Relaxed structures: CsRbOs4O12

One point defect at a time was put into CsRbOs4O12: O vacancy (site 2 of 2); Os vacancy; Rb interstitial. The perfect cell has 36 atoms. Its lattice was held, and the atoms relaxed.

A neutral O vacancy (site 2 of 2) in CsRbOs4O12 (I-4m2), 36-atom cell, relaxed in PBEsol:
35
Lattice="5.0606 0 5.0606 5.0606 0 -5.0606 0 10.1213 0" pbc="T T T"
O 5.061 0 -3.146
O 2.576 0.753 -2.454
O 4.491 2.571 -2.493
O 5.63 7.551 -2.493
O 7.545 9.368 -2.454
Cs 7.64 2.431 -2.433
Cs 2.482 7.69 -2.433
Os 3.629 3.67 -1.25
Os 6.492 6.451 -1.25
O 2.383 2.601 -0.391
O 7.738 7.52 -0.391
Rb 5.061 0 -0.126
O 5.019 3.103 -0.06
O 6.825 4.991 -0.122
O 3.297 5.13 -0.122
O 5.103 7.018 -0.06
O 1.908 0.033 0.024
O 10.059 1.978 -0.014
O 0.063 8.144 -0.014
O 8.213 10.088 0.024
O 7.576 2.518 0.617
O 2.545 7.604 0.617
Os 6.283 3.773 1.19
Os 3.839 6.348 1.19
Os 8.843 1.269 1.258
Os 1.278 8.852 1.258
O 5.061 5.061 1.937
O 7.614 4.475 2.49
O 2.507 5.646 2.49
O 5.682 2.588 2.555
O 4.439 7.533 2.555
O 5.061 0 3.137
Os 6.291 1.279 3.811
Os 3.83 8.842 3.811
Rb 5.061 5.061 4.779

A neutral Os vacancy in CsRbOs4O12 (I-4m2), 36-atom cell, relaxed in PBEsol:
35
Lattice="5.0606 0 5.0606 5.0606 0 -5.0606 0 10.1213 0" pbc="T T T"
O 4.98 8.105 -4.93
Os 3.835 1.316 -3.819
Os 6.337 8.831 -3.742
O 5.152 0.166 -3.098
O 4.439 2.71 -2.7
O 2.606 0.743 -2.556
Cs 7.473 2.643 -2.508
O 5.657 7.857 -2.475
O 4.796 5.066 -1.979
Os 1.288 1.232 -1.265
Os 3.724 3.883 -1.308
O 2.634 2.487 -0.712
O 7.578 7.878 -0.557
O 5.08 3.151 -0.13
Rb 5.273 9.718 -0.144
O 8.311 0.093 -0.012
O 2.97 5.067 0.004
O 1.784 10.063 0.019
O 7.022 5.027 0.325
O 5.007 6.886 0.331
O 7.59 2.555 0.543
O 2.454 7.542 0.589
Os 6.237 3.768 1.215
Os 3.692 6.245 1.297
O 4.883 4.848 1.932
O 5.751 2.461 2.443
Cs 7.651 7.403 2.446
O 2.666 9.482 2.445
O 2.64 5.811 2.622
O 4.519 7.487 2.678
O 7.301 4.487 2.754
O 5.1 10.026 3.266
Os 3.82 8.778 3.792
Rb 5.006 5.136 4.867
O 5.073 2.072 5.027
